Crystal record: Pb6S5Te (P3m1)

Pb6S5Te was derived from Cd6S5Te (P3m1; itself made from CdS by substitution) by replacing Cd by Pb.

Method
We optimised the atoms and lattice with plane-wave PBEsol in VASP, keeping the symmetry. For comparison we relaxed it with the machine-learned potential MACE-MPA-0.

Computing times, on virtual CPUs of a shared server
Method | k-points | One run
PBEsol (VASP) | 6×6×1 | 3.3 min on 1 CPU
r2SCAN (VASP) | 6×6×1 | 16 min on 2 CPUs
MACE-MPA-0 | n/a | under 1 s on 1 CPU
One run is the wall time to compute the 12-atom cell from scratch, at fixed geometry with those k-points, plus any analysis of its bands, orbitals and charges, which differs between methods.

The cell's proportions changed by 40% as it relaxed. A machine-learned potential finds that this structure, once disturbed, distorts and gains at least 74 meV per atom. The relaxed crystal lies within 0.1 Å of the higher symmetry P-6m2. In a test of crystals so near a higher symmetry, about one in twenty had stopped over 1 meV per atom short of its minimum. Spin-orbit coupling is left out of the properties listed below, though the crystal holds Pb and Te. The formation energy's elemental references include the S8 molecule.

Structure
{"space_group": "P3m1 (No. 156)", "abc_angstrom": [5.079, 5.079, 17.816], "angles": [90, 90, 120], "sites": [["S", "1b", 0.3333, 0.6667, 0.3169], ["S", "1a", 0, 0, 0.1495], ["S", "1b", 0.3333, 0.6667, 0.6416], ["S", "1a", 0, 0, 0.479], ["S", "1a", 0, 0, 0.8088], ["Pb", "1b", 0.3333, 0.6667, 0.1562], ["Pb", "1a", 0, 0, 0.9808], ["Pb", "1b", 0.3333, 0.6667, 0.4796], ["Pb", "1a", 0, 0, 0.315], ["Pb", "1b", 0.3333, 0.6667, 0.8026], ["Pb", "1a", 0, 0, 0.6448], ["Te", "1b", 0.3333, 0.6667, 0.9791]]}

Properties
Property | Method and value
Band gap (eV) | PBEsol gives 0.67
Formation energy (eV/atom) | PBEsol gives −0.379, MACE-MPA-0 gives −0.416
Volume per atom (Å³) | PBEsol gives 33.16, MACE-MPA-0 gives 35.93
Harmonic-mean electron mass (m_e) | PBEsol gives 0.274

In PBEsol the gap is direct; the valence edge is mainly Te p and Pb s; the conduction edge is mainly Pb p and S s. r2SCAN in the program VASP disagrees on the band gap, giving 0.99 eV.

Stability
At 0 K, MACE-MPA-0 finds almost no stiffness against one strain.